Relaxed structures: Cu4ZnAl3

In Cu4ZnAl3, one Al atom in 12 (site 1 of 3) was replaced by In or Sn. All runs used one cell of 32 atoms, in which the atoms and the lattice relaxed.

Cu4ZnAl3 (Pmma), relaxed in r2SCAN+SOC:
{"group": "Pmma", "cell": {"a": 8.443, "b": 5.556, "c": 4.368}, "sites": [["Al", "2d", 0, 0.5, 0.5], ["Al", "2e", 0.25, 0, 0.9047], ["Al", "2f", 0.25, 0.5, 0.9093], ["Cu", "4g", 0, 0.2519, 0], ["Cu", "4k", 0.25, 0.2511, 0.396], ["Zn", "2c", 0, 0, 0.5]]}

Cu4ZnAl3 (Pmma), relaxed in HSE03:
{"group": "Pmma", "cell": {"a": 8.508, "b": 5.627, "c": 4.419}, "sites": [["Al", "2d", 0, 0.5, 0.5], ["Al", "2e", 0.25, 0, 0.907], ["Al", "2f", 0.25, 0.5, 0.9079], ["Cu", "4g", 0, 0.2527, 0], ["Cu", "4k", 0.25, 0.2522, 0.3956], ["Zn", "2c", 0, 0, 0.5]]}

Cu4ZnAl3 (Pmma), relaxed in HSE06:
{"group": "Pmma", "cell": {"a": 8.499, "b": 5.625, "c": 4.413}, "sites": [["Al", "2d", 0, 0.5, 0.5], ["Al", "2e", 0.25, 0, 0.9078], ["Al", "2f", 0.25, 0.5, 0.9087], ["Cu", "4g", 0, 0.2526, 0], ["Cu", "4k", 0.25, 0.2521, 0.3964], ["Zn", "2c", 0, 0, 0.5]]}

In substituting for Al (site 1 of 3) in Cu4ZnAl3 (Pmma), 1 in 12, relaxed in r2SCAN:
{"group": "C2/m", "cell": {"a": 8.908, "b": 11.076, "c": 8.474, "beta": 90.1}, "sites": [["Al", "2a", 0, 0, 0], ["Al", "2b", 0, 0.5, 0], ["Al", "2c", 0, 0, 0.5], ["Al", "4i", 0.1981, 0, 0.2503], ["Al", "4i", 0.2025, 0.5, 0.2458], ["Al", "8j", 0.1937, 0.2508, 0.2493], ["Cu", "8j", 0.0593, 0.1243, 0.7508], ["Cu", "8j", 0.0624, 0.3704, 0.7576], ["Cu", "8j", 0.2429, 0.1275, 0.5005], ["Cu", "8j", 0.2499, 0.3758, 0.9989], ["In", "2d", 0, 0.5, 0.5], ["Zn", "4g", 0, 0.2476, 0], ["Zn", "4h", 0, 0.2474, 0.5]]}

In substituting for Al (site 1 of 3) in Cu4ZnAl3 (Pmma), 1 in 12, relaxed in PBEsol:
{"group": "C2/m", "cell": {"a": 8.944, "b": 11.016, "c": 8.44, "beta": 90.09}, "sites": [["Al", "2a", 0, 0, 0], ["Al", "2b", 0, 0.5, 0], ["Al", "2c", 0, 0, 0.5], ["Al", "4i", 0.1965, 0, 0.2503], ["Al", "4i", 0.2009, 0.5, 0.2461], ["Al", "8j", 0.1901, 0.2509, 0.2492], ["Cu", "8j", 0.0627, 0.1247, 0.7509], ["Cu", "8j", 0.0661, 0.3697, 0.7571], ["Cu", "8j", 0.2432, 0.1277, 0.5005], ["Cu", "8j", 0.2499, 0.3755, 0.999], ["In", "2d", 0, 0.5, 0.5], ["Zn", "4g", 0, 0.2477, 0], ["Zn", "4h", 0, 0.2473, 0.5]]}

In substituting for Al (site 1 of 3) in Cu4ZnAl3 (Pmma), 1 in 12, relaxed in r2SCAN+SOC:
{"group": "C2/m", "cell": {"a": 8.799, "b": 11.187, "c": 8.481, "beta": 90.12}, "sites": [["Al", "2a", 0, 0, 0], ["Al", "2b", 0, 0.5, 0], ["Al", "2c", 0, 0, 0.5], ["Al", "4i", 0.2044, 0, 0.2503], ["Al", "4i", 0.2081, 0.5, 0.246], ["Al", "8j", 0.2001, 0.2507, 0.2492], ["Cu", "8j", 0.0526, 0.1245, 0.7504], ["Cu", "8j", 0.0552, 0.3704, 0.7581], ["Cu", "8j", 0.2427, 0.128, 0.5005], ["Cu", "8j", 0.2493, 0.3757, 0.9989], ["In", "2d", 0, 0.5, 0.5], ["Zn", "4g", 0, 0.2471, 0], ["Zn", "4h", 0, 0.2482, 0.5]]}

In substituting for Al (site 1 of 3) in Cu4ZnAl3 (Pmma), 1 in 12, relaxed in HSE03:
{"group": "C2/m", "cell": {"a": 9.064, "b": 11.181, "c": 8.534, "beta": 90.14}, "sites": [["Al", "2a", 0, 0, 0], ["Al", "2b", 0, 0.5, 0], ["Al", "2c", 0, 0, 0.5], ["Al", "4i", 0.1959, 0, 0.2502], ["Al", "4i", 0.2006, 0.5, 0.2459], ["Al", "8j", 0.1927, 0.2509, 0.2493], ["Cu", "8j", 0.0617, 0.124, 0.7509], ["Cu", "8j", 0.0652, 0.3708, 0.7573], ["Cu", "8j", 0.2431, 0.127, 0.5004], ["Cu", "8j", 0.2499, 0.3761, 0.999], ["In", "2d", 0, 0.5, 0.5], ["Zn", "4g", 0, 0.2479, 0], ["Zn", "4h", 0, 0.2475, 0.5]]}

In substituting for Al (site 1 of 3) in Cu4ZnAl3 (Pmma), 1 in 12, relaxed in HSE06:
{"group": "C2/m", "cell": {"a": 9.049, "b": 11.179, "c": 8.525, "beta": 90.13}, "sites": [["Al", "2a", 0, 0, 0], ["Al", "2b", 0, 0.5, 0], ["Al", "2c", 0, 0, 0.5], ["Al", "4i", 0.1961, 0, 0.2501], ["Al", "4i", 0.2007, 0.5, 0.2459], ["Al", "8j", 0.1932, 0.2509, 0.2493], ["Cu", "8j", 0.0615, 0.1239, 0.7509], ["Cu", "8j", 0.0648, 0.371, 0.7573], ["Cu", "8j", 0.2432, 0.127, 0.5004], ["Cu", "8j", 0.2499, 0.3761, 0.999], ["In", "2d", 0, 0.5, 0.5], ["Zn", "4g", 0, 0.2479, 0], ["Zn", "4h", 0, 0.2476, 0.5]]}

Sn substituting for Al (site 1 of 3) in Cu4ZnAl3 (Pmma), 1 in 12, relaxed in r2SCAN:
{"group": "C2/m", "cell": {"a": 8.968, "b": 11.013, "c": 8.504, "beta": 90.26}, "sites": [["Al", "2a", 0, 0, 0], ["Al", "2b", 0, 0.5, 0], ["Al", "2d", 0, 0.5, 0.5], ["Al", "4i", 0.1935, 0.5, 0.7505], ["Al", "4i", 0.2019, 0, 0.7563], ["Al", "8j", 0.1897, 0.2492, 0.7507], ["Cu", "8j", 0.0626, 0.3747, 0.2491], ["Cu", "8j", 0.0667, 0.1298, 0.2425], ["Cu", "8j", 0.243, 0.3723, 0.4996], ["Cu", "8j", 0.2492, 0.3751, 0.9983], ["Sn", "2c", 0, 0, 0.5], ["Zn", "4g", 0, 0.2517, 0], ["Zn", "4h", 0, 0.2541, 0.5]]}

Sn substituting for Al (site 1 of 3) in Cu4ZnAl3 (Pmma), 1 in 12, relaxed in PBEsol:
{"group": "C2/m", "cell": {"a": 8.949, "b": 10.966, "c": 8.516, "beta": 90.2}, "sites": [["Al", "2a", 0, 0, 0], ["Al", "2b", 0, 0.5, 0], ["Al", "2d", 0, 0.5, 0.5], ["Al", "4i", 0.194, 0.5, 0.7504], ["Al", "4i", 0.201, 0, 0.7564], ["Al", "8j", 0.1886, 0.249, 0.7507], ["Cu", "8j", 0.0635, 0.3747, 0.2492], ["Cu", "8j", 0.0676, 0.1301, 0.2421], ["Cu", "8j", 0.243, 0.372, 0.4996], ["Cu", "8j", 0.2492, 0.3749, 0.9983], ["Sn", "2c", 0, 0, 0.5], ["Zn", "4g", 0, 0.2517, 0], ["Zn", "4h", 0, 0.2538, 0.5]]}

Sn substituting for Al (site 1 of 3) in Cu4ZnAl3 (Pmma), 1 in 12, relaxed in r2SCAN+SOC:
{"group": "C2/m", "cell": {"a": 8.96, "b": 11.022, "c": 8.503, "beta": 90.22}, "sites": [["Al", "2a", 0, 0, 0], ["Al", "2b", 0, 0.5, 0], ["Al", "2d", 0, 0.5, 0.5], ["Al", "4i", 0.1938, 0.5, 0.7506], ["Al", "4i", 0.202, 0, 0.7563], ["Al", "8j", 0.19, 0.2491, 0.7508], ["Cu", "8j", 0.0624, 0.3747, 0.2492], ["Cu", "8j", 0.0665, 0.1298, 0.2425], ["Cu", "8j", 0.243, 0.3723, 0.4997], ["Cu", "8j", 0.2492, 0.3752, 0.9984], ["Sn", "2c", 0, 0, 0.5], ["Zn", "4g", 0, 0.2517, 0], ["Zn", "4h", 0, 0.254, 0.5]]}

Sn substituting for Al (site 1 of 3) in Cu4ZnAl3 (Pmma), 1 in 12, relaxed in HSE03:
{"group": "C2/m", "cell": {"a": 9.058, "b": 11.147, "c": 8.604, "beta": 90.21}, "sites": [["Al", "2a", 0, 0, 0], ["Al", "2b", 0, 0.5, 0], ["Al", "2d", 0, 0.5, 0.5], ["Al", "4i", 0.1935, 0.5, 0.7507], ["Al", "4i", 0.2017, 0, 0.7566], ["Al", "8j", 0.1914, 0.2489, 0.7507], ["Cu", "8j", 0.062, 0.3749, 0.2493], ["Cu", "8j", 0.0664, 0.1293, 0.2422], ["Cu", "8j", 0.2428, 0.3726, 0.4998], ["Cu", "8j", 0.2491, 0.3754, 0.9981], ["Sn", "2c", 0, 0, 0.5], ["Zn", "4g", 0, 0.2515, 0], ["Zn", "4h", 0, 0.2533, 0.5]]}

Sn substituting for Al (site 1 of 3) in Cu4ZnAl3 (Pmma), 1 in 12, relaxed in HSE06:
{"group": "C2/m", "cell": {"a": 9.064, "b": 11.164, "c": 8.557, "beta": 90.27}, "sites": [["Al", "2a", 0, 0, 0], ["Al", "2b", 0, 0.5, 0], ["Al", "2d", 0, 0.5, 0.5], ["Al", "4i", 0.1934, 0.5, 0.7506], ["Al", "4i", 0.2026, 0, 0.7562], ["Al", "8j", 0.191, 0.249, 0.7508], ["Cu", "8j", 0.0624, 0.3747, 0.2493], ["Cu", "8j", 0.067, 0.1296, 0.2428], ["Cu", "8j", 0.2431, 0.3725, 0.4998], ["Cu", "8j", 0.2492, 0.3754, 0.9982], ["Sn", "2c", 0, 0, 0.5], ["Zn", "4g", 0, 0.2514, 0], ["Zn", "4h", 0, 0.2534, 0.5]]}
